Relaxed structures: Ga2NP

In Ga2NP, one N atom in 8 was replaced by C, O or S. All runs used one cell of 32 atoms, in which the atoms and the lattice relaxed.

C substituting for N in Ga2NP (P-4m2), 1 in 8, relaxed in PBE (Quantum ESPRESSO):
{"group": "I-42m", "cell": {"a": 9.99, "c": 10.272}, "sites": [["C", "2b", 0, 0, 0.5], ["Ga", "8i", 0.1231, 0.1231, 0.6023], ["Ga", "8i", 0.1251, 0.1251, 0.1033], ["Ga", "16j", 0.1245, 0.3744, 0.3972], ["N", "2a", 0, 0, 0], ["N", "4c", 0, 0.5, 0], ["N", "8i", 0.2493, 0.2493, 0.0005], ["P", "16j", 0.0013, 0.2506, 0.7514]]}

O substituting for N in Ga2NP (P-4m2), 1 in 8, relaxed in PBE (Quantum ESPRESSO):
{"group": "I-42m", "cell": {"a": 10.158, "c": 9.998}, "sites": [["Ga", "8i", 0.1229, 0.1229, 0.104], ["Ga", "8i", 0.1332, 0.1332, 0.6049], ["Ga", "16j", 0.1232, 0.3741, 0.8967], ["N", "2a", 0, 0, 0], ["N", "4c", 0, 0.5, 0], ["N", "8i", 0.2469, 0.2469, 0.9992], ["O", "2b", 0, 0, 0.5], ["P", "16j", 0.0012, 0.2498, 0.2519]]}

S substituting for N in Ga2NP (P-4m2), 1 in 8, relaxed in PBE (Quantum ESPRESSO):
{"group": "I-42m", "cell": {"a": 10.257, "c": 10.102}, "sites": [["Ga", "8i", 0.1198, 0.1198, 0.6052], ["Ga", "8i", 0.149, 0.149, 0.1192], ["Ga", "16j", 0.122, 0.3757, 0.3991], ["N", "2b", 0, 0, 0.5], ["N", "4c", 0, 0.5, 0], ["N", "8i", 0.2418, 0.2418, 0.5005], ["P", "16j", 0.0014, 0.2537, 0.7491], ["S", "2a", 0, 0, 0]]}
